Relaxed structures: YAlO3

One point defect at a time was put into YAlO3: O vacancy (5-fold site); Y vacancy; Al-on-Y antisite. The perfect cell has 40 atoms. Its lattice was held, and the atoms relaxed.

A neutral O vacancy (5-fold site) in YAlO3 (Imma), 40-atom cell, relaxed in PBEsol (Quantum ESPRESSO):
{"group": "Fmm2", "cell": {"a": 10.393, "b": 14.831, "c": 10.481}, "sites": [["Al", "8c", 0, 0.1245, 0.3746], ["Al", "8c", 0, 0.1247, 0.8749], ["Al", "16e", 0.2499, 0.1248, 0.6251], ["O", "4a", 0, 0, 0.9221], ["O", "8b", 0.25, 0.25, 0.1704], ["O", "8c", 0, 0.2496, 0.3299], ["O", "8d", 0.2492, 0, 0.5798], ["O", "16e", 0.1245, 0.1489, 0.5002], ["O", "16e", 0.1245, 0.1001, 0.7494], ["O", "16e", 0.125, 0.0997, 0.2502], ["O", "16e", 0.1252, 0.1506, 0.0001], ["Y", "4a", 0, 0, 0.1339], ["Y", "4a", 0, 0, 0.6281], ["Y", "8b", 0.25, 0.25, 0.3823], ["Y", "8c", 0, 0.2492, 0.6181], ["Y", "8d", 0.2488, 0, 0.8679]]}

A neutral Y vacancy in YAlO3 (Imma), 40-atom cell, spin-polarized, relaxed in PBEsol (Quantum ESPRESSO):
{"group": "Fmm2", "cell": {"a": 10.393, "b": 14.831, "c": 10.481}, "sites": [["Al", "8c", 0, 0.1247, 0.6236], ["Al", "8c", 0, 0.1256, 0.1283], ["Al", "16e", 0.2481, 0.1221, 0.3728], ["O", "4a", 0, 0, 0.1571], ["O", "4a", 0, 0, 0.6665], ["O", "8b", 0.25, 0.25, 0.4177], ["O", "8c", 0, 0.2491, 0.0805], ["O", "8d", 0.2336, 0, 0.8296], ["O", "16e", 0.1228, 0.1507, 0.7522], ["O", "16e", 0.1238, 0.101, 0.001], ["O", "16e", 0.1279, 0.1499, 0.2474], ["O", "16e", 0.1331, 0.1077, 0.5077], ["Y", "4a", 0, 0, 0.8784], ["Y", "8b", 0.25, 0.25, 0.1295], ["Y", "8c", 0, 0.2461, 0.3685], ["Y", "8d", 0.2478, 0, 0.6179]]}

A neutral Al-on-Y antisite in YAlO3 (Imma), 40-atom cell, relaxed in PBEsol (Quantum ESPRESSO):
{"group": "Fmm2", "cell": {"a": 10.393, "b": 14.831, "c": 10.481}, "sites": [["Al", "4a", 0, 0, 0.4078], ["Al", "8c", 0, 0.1234, 0.1344], ["Al", "8c", 0, 0.1242, 0.6199], ["Al", "16e", 0.2496, 0.1225, 0.3724], ["O", "4a", 0, 0, 0.2196], ["O", "4a", 0, 0, 0.6666], ["O", "8b", 0.25, 0.25, 0.4217], ["O", "8c", 0, 0.2473, 0.5757], ["O", "8d", 0.2301, 0, 0.8265], ["O", "16e", 0.1174, 0.09, 0.4855], ["O", "16e", 0.1252, 0.1486, 0.7454], ["O", "16e", 0.1253, 0.0979, 0.0073], ["O", "16e", 0.1278, 0.1556, 0.2487], ["Y", "4a", 0, 0, 0.8796], ["Y", "8b", 0.25, 0.25, 0.1322], ["Y", "8c", 0, 0.2495, 0.8656], ["Y", "8d", 0.2444, 0, 0.6187]]}
